Relaxed structures: Bi

Hydrostatic pressure was applied to Bi. The atoms and the lattice relaxed at each pressure.

Bi (Pnma), unstable to distortion according to a learned potential, relaxed in LDA (SIESTA):
{"group": "Pnma", "cell": {"a": 6.291, "b": 4.66, "c": 4.452}, "sites": [["Bi", "4c", 0.2398, 0.75, 0.3122]]}

Bi (Pnma), at 2 GPa, relaxed in PBEsol (VASP):
{"group": "Pnma", "cell": {"a": 6.176, "b": 4.511, "c": 4.505}, "sites": [["Bi", "4c", 0.2044, 0.75, 0.3488]]}

Bi (Pnma), at 2 GPa, relaxed in optPBE-vdW (VASP) (doubtful):
{"group": "Pnma", "cell": {"a": 6.321, "b": 4.615, "c": 4.586}, "sites": [["Bi", "4c", 0.2119, 0.75, 0.3379]]}

Bi (Pnma), at 2 GPa, relaxed in LDA (SIESTA):
{"group": "Pnma", "cell": {"a": 6.101, "b": 4.639, "c": 4.424}, "sites": [["Bi", "4c", 0.2299, 0.75, 0.3486]]}

Bi (Pnma), at 4 GPa, relaxed in PBEsol (VASP):
{"group": "Pnma", "cell": {"a": 6.104, "b": 4.482, "c": 4.447}, "sites": [["Bi", "4c", 0.2018, 0.75, 0.3554]]}

Bi (Pnma), at 4 GPa, relaxed in optPBE-vdW (VASP) (doubtful):
{"group": "Pnma", "cell": {"a": 6.227, "b": 4.558, "c": 4.534}, "sites": [["Bi", "4c", 0.2053, 0.75, 0.3493]]}

Bi (Pnma), at 6 GPa, relaxed in PBEsol (VASP):
{"group": "Pnma", "cell": {"a": 5.53, "b": 5.292, "c": 3.829}, "sites": [["Bi", "4c", 0.2497, 0.75, 0.4583]]}

Bi (started in Pnma), at 6 GPa, relaxed in optPBE-vdW (VASP) (doubtful):
{"group": "Cmcm", "cell": {"a": 5.288, "b": 3.964, "c": 5.733}, "sites": [["Bi", "4c", 0, 0.3245, 0.25]]}

Bi (started in Pnma), at 6 GPa, relaxed in LDA (SIESTA):
{"group": "Cmcm", "cell": {"a": 5.279, "b": 3.841, "c": 5.58}, "sites": [["Bi", "4c", 0, 0.3066, 0.25]]}
